Relaxed structures: Ti3Mo3C5

In Ti3Mo3C5, every C atom was replaced by Si or Ge. Each began in the structure of Ti3Mo3C5, and the atoms and the lattice relaxed within its symmetry.

Ti3Mo3C5 (Cm), relaxed in LDA (VASP):
{"group": "Cm", "cell": {"a": 5.231, "b": 9.029, "c": 5.261, "beta": 109.38}, "sites": [["C", "2a", 0.0019, 0.5, 0.5033], ["C", "4b", 0.0003, 0.1656, 0.5039], ["C", "4b", 0.4982, 0.1656, 0.9955], ["Mo", "2a", 0.2346, 0.5, 0.2641], ["Mo", "4b", 0.262, 0.1776, 0.2546], ["Ti", "2a", 0.2637, 0, 0.7332], ["Ti", "4b", 0.2394, 0.3234, 0.7457]]}

Ti3Mo3C5 (Cm), relaxed in AM05 (SIESTA):
{"group": "Cm", "cell": {"a": 5.257, "b": 9.075, "c": 5.292, "beta": 109.36}, "sites": [["C", "2a", 0.0013, 0.5, 0.5036], ["C", "4b", 0.0007, 0.1656, 0.5042], ["C", "4b", 0.4981, 0.1657, 0.9951], ["Mo", "2a", 0.2345, 0.5, 0.2636], ["Mo", "4b", 0.262, 0.1775, 0.2547], ["Ti", "2a", 0.263, 0, 0.7334], ["Ti", "4b", 0.2398, 0.3238, 0.7457]]}

Ti3Mo3Si5 (Cm), relaxed in AM05 (SIESTA):
{"group": "Cm", "cell": {"a": 4.987, "b": 9.011, "c": 7.38, "beta": 100.22}, "sites": [["Mo", "2a", 0.1905, 0, 0.8758], ["Mo", "4b", 0.1408, 0.348, 0.7145], ["Si", "2a", 0.1168, 0.5, 0.4298], ["Si", "4b", 0.0798, 0.1235, 0.5541], ["Si", "4b", 0.4634, 0.2531, 0.9915], ["Ti", "2a", 0.232, 0.5, 0.0906], ["Ti", "4b", 0.2964, 0.2031, 0.2918]]}

Ti3Mo3Ge5 (Cm), relaxed in LDA (VASP):
{"group": "Cm", "cell": {"a": 5.94, "b": 10.371, "c": 6.439, "beta": 105.51}, "sites": [["Ge", "2a", 0.0588, 0.5, 0.4962], ["Ge", "4b", 0.4782, 0.3793, 0.5062], ["Ge", "4b", 0.4866, 0.1936, 0.01], ["Mo", "2a", 0.3375, 0, 0.7641], ["Mo", "4b", 0.1898, 0.2967, 0.7171], ["Ti", "2a", 0.2204, 0.5, 0.1603], ["Ti", "4b", 0.2871, 0.1805, 0.3064]]}
